Relaxed structures: Si4CGe3

Films of Si4CGe3 with (010) faces were cut to different thicknesses. Each has the bulk's composition, and bare surfaces. Indices refer to the conventional cell of the ordered crystal (Cm). The in-plane lattice was held at the bulk's, and all atoms relaxed.

Si4CGe3 (Cm), relaxed in LDA:
{"group": "Cm", "cell": {"a": 12.19, "b": 3.667, "c": 6.388, "beta": 100.07}, "sites": [["C", "2a", 0.438, 0, 0.8094], ["Ge", "2a", 0.1833, 0, 0.0405], ["Ge", "2a", 0.1907, 0.5, 0.5809], ["Ge", "2a", 0.4367, 0.5, 0.3134], ["Si", "2a", 0.2403, 0.5, 0.2496], ["Si", "2a", 0.2801, 0, 0.7572], ["Si", "2a", 0.487, 0.5, 0.9547], ["Si", "2a", 0.4939, 0, 0.5444]]}

The (010) surface of Si4CGe3 (Cm), 3.7 Å film, relaxed in LDA:
16
Lattice="6.3886 0.0008 0 -2.1348 12.0002 0 0 0 14.837" pbc="T T F"
Ge 0.878 5.052 5.853
Ge -1.35 8.387 6.055
Ge 3.066 1.882 6.199
Si -0.962 6.187 6.926
Si 1.218 3.062 7.126
Si 2.492 5.958 7.264
Si 4.383 3.348 7.43
C 4.088 5.132 7.447
Si 3.315 9.348 7.406
C 3.021 11.132 7.39
Si 1.424 11.958 7.573
Si 0.15 9.062 7.711
Si 0.106 0.187 7.911
Ge 1.999 7.882 8.639
Ge -0.283 2.387 8.782
Ge -0.19 11.051 8.983

The (010) surface of Si4CGe3 (Cm), 5.5 Å film, relaxed in LDA:
24
Lattice="6.3886 0.0008 0 -2.1348 12.0002 0 0 0 16.6713" pbc="T T F"
Ge -1.275 8.229 5.968
Ge 3.667 2.398 6.088
Ge 1.124 5.485 6.105
C 2.886 11.046 6.822
Si 1.532 3.228 6.868
Si 3.173 9.289 6.861
Si 3.587 0.132 6.993
Si -1.075 6.059 7.074
Ge -0.032 2.145 8.329
Si 4.179 3.271 8.336
C 4.169 5.191 8.332
Si 2.29 5.489 8.329
Ge 1.761 7.94 8.346
Si -0.624 8.487 8.334
Ge -0.263 11.02 8.34
Si 3.782 11.693 8.34
Si -1.079 6.063 9.592
Si 3.585 0.139 9.684
Si 1.53 3.238 9.792
Si 3.168 9.297 9.823
C 2.883 11.054 9.859
Ge 3.662 2.407 10.584
Ge 1.122 5.494 10.558
Ge -1.274 8.233 10.7

The (010) surface of Si4CGe3 (Cm), 7.3 Å film, relaxed in LDA:
32
Lattice="6.3886 0.0008 0 -2.1348 12.0002 0 0 0 18.5056" pbc="T T F"
Ge -1.229 8.114 5.807
Ge 3.538 2.334 6.06
Ge 1.139 5.454 6.492
Si 3.341 9.3 6.826
Si 3.643 0.046 6.94
C 3.007 11.056 6.897
Si 1.506 3.131 6.982
Si 5.281 6.152 7.216
Si -0.293 8.62 8.025
Ge -0.191 11.032 8.165
Ge -0.214 2.177 8.334
Si 4.077 3.406 8.252
Si 3.919 11.795 8.298
Ge 2.021 8.222 8.4
C 4.19 5.299 8.508
Si 2.381 5.889 8.561
Si 1.313 11.889 9.945
C 3.122 11.298 9.998
Ge 3.089 2.222 10.104
Si 4.986 5.794 10.209
Ge -1.283 8.177 10.172
Ge 0.877 5.033 10.342
Si 3.008 9.405 10.253
Si 0.775 2.622 10.481
Si 6.348 0.15 11.291
Si 0.439 9.13 11.523
C 4.075 5.055 11.61
Si 2.576 6.046 11.566
Si 4.41 3.299 11.679
Ge 0.072 11.453 12.013
Ge 2.471 8.333 12.447
Ge -0.16 2.113 12.697

The (010) surface of Si4CGe3 (Cm), 9.2 Å film, relaxed in LDA:
40
Lattice="6.3886 0.0008 0 -2.1348 12.0002 0 0 0 20.34" pbc="T T F"
Ge -1.228 8.159 5.925
Ge 3.583 2.357 6.056
Ge 1.071 5.417 6.245
Si 1.47 3.126 6.802
Si 3.355 9.383 6.911
Si 3.704 0.133 7.053
C 3.055 11.135 7.058
Si -1.07 6.123 7.238
Si -0.278 8.673 8.124
Ge -0.125 2.184 8.236
Si 4.173 3.331 8.227
Si 2.336 5.811 8.31
Ge 2.018 8.154 8.323
Ge -0.138 11.087 8.31
C 4.166 5.236 8.49
Si 3.955 11.827 8.503
Ge 3.286 2.29 10.17
Si 1.022 2.887 10.171
Ge 0.978 5.225 10.17
Si 4.943 5.778 10.171
Ge -1.36 8.138 10.17
Si 3.008 9.343 10.169
C 3.132 11.25 10.169
Si 1.329 11.883 10.169
Si 3.955 11.826 11.836
C 4.165 5.235 11.851
Si 2.335 5.811 12.029
Ge 2.018 8.154 12.016
Ge -0.138 11.088 12.028
Ge -0.125 2.183 12.106
Si 4.172 3.33 12.114
Si -0.278 8.675 12.215
Si -1.072 6.121 13.105
Si 3.703 0.133 13.287
C 3.055 11.135 13.281
Si 3.355 9.383 13.428
Si 1.472 3.125 13.539
Ge 1.073 5.417 14.094
Ge 3.583 2.356 14.287
Ge -1.227 8.159 14.414
